Hexagonal GdNi9As5 from first principles

The starting structure is that of BaNi9P5 (P63/mmc), with Ba replaced by Gd, and P replaced by As.

Method
VASP relaxed the atoms and the lattice in PBE+U, with PBE PAW potentials (Ni_pv, As, Gd), a 520 eV cutoff, Gaussian smearing of 0.1 eV, U = 6 eV on Gd f and 5×5×3 k-points along the computed cell's own vectors. The spins are collinear and spin–orbit coupling is left out, so no moment has an orbital part. An atom's moment is the part within a sphere round it, so the atoms' moments needn't add up to the cell's. In a test, a search of spin orders like the one below ended with antiparallel spins for three in four known antiferromagnets, and with parallel ones for seven in eight ferromagnets.

Computing times, on virtual CPUs of a shared Intel Xeon server
Method | k-points | Work | Runs | Total CPU time
PBE+U (VASP) | 5×5×3 | 1 cell of 30 atoms, relaxed | 6 | 23 h
A total includes any relaxation, mostly from another method's geometry, and further runs for band edges, spin states, other properties or references, whose cells and meshes can differ.

The PBE+U formation energy is against the pure elements, each relaxed by the same method, and has no fitted corrections. In a test on known compounds, such values lay typically 0.05 eV per atom from measured enthalpies, and over 0.18 in one case of ten. It doesn't show whether the crystal is stable against other compounds.

Structure
The crystal is hexagonal (P63/mmc). Its 30-atom cell in fractional coordinates:
a, b, c = 6.729, 6.729, 11.035 Å; α, β, γ = 90°, 90°, 120°
Ni 0.9293 0.4646 0.394
Ni 0.4646 0.5354 0.606
Ni 0.0707 0.5354 0.606
Ni 0.5354 0.4646 0.106
Ni 0.4167 0.2084 0.75
Ni 0.2084 0.4167 0.25
Ni 0.2084 0.7916 0.25
Ni 0.7916 0.2084 0.75
Ni 0.7916 0.5833 0.75
Ni 0.5833 0.7916 0.25
Ni 0.9293 0.4646 0.106
Ni 0.4646 0.9293 0.894
Ni 0.4646 0.5354 0.894
Ni 0.5354 0.4646 0.394
Ni 0.5354 0.0707 0.394
Ni 0.0707 0.5354 0.894
Ni 0.4646 0.9293 0.606
Ni 0.5354 0.0707 0.106
As 0.3371 0.1686 0.25
As 0.1686 0.3371 0.75
As 0.8314 0.6629 0.25
As 0.6629 0.8314 0.75
As 0.6667 0.3333 0.9389
As 0.3333 0.6667 0.4389
As 0.3333 0.6667 0.0611
As 0.6667 0.3333 0.5611
As 0.1686 0.8314 0.75
As 0.8314 0.1686 0.25
Gd 0 0 0
Gd 0 0 0.5

Spin moments in μB, in the same order of atoms:
PBE+U: 0.01 0.01 0.01 −0.01 0.00 0.00 0.00 0.00 0.00 0.00 −0.01 −0.01 −0.01 0.01 0.01 −0.01 0.01 −0.01 0.00 0.00 0.00 0.00 0.00 0.00 0.00 0.00 0.00 0.00 6.94 −6.94

Results
Property | Method and value
Net spin moment of the 30-atom cell | PBE+U gives 0.00 μB
Formation energy | PBE+U gives −0.398 eV/atom
Volume | PBE+U gives 14.42 Å³ per atom

In PBE+U the state given has antiparallel spins that cancel, and no gap or one of under 0.1 eV. Its spins started with sizes of 7 μB on Gd. The crystal was first relaxed from a start with the spin of Gd opposed to those of the 3d metals, and two other patterns of signs were then tried at that geometry. The lower lay 4 meV per atom of Gd below the first state, so it was relaxed in its turn and is the one given. The first had parallel spins, with a net moment of 14.69 μB for this cell. So small a difference leaves the true order open. The relaxation kept the symmetry of the atoms and their starting spins. Any distortions of under 0.02 Å were then averaged out.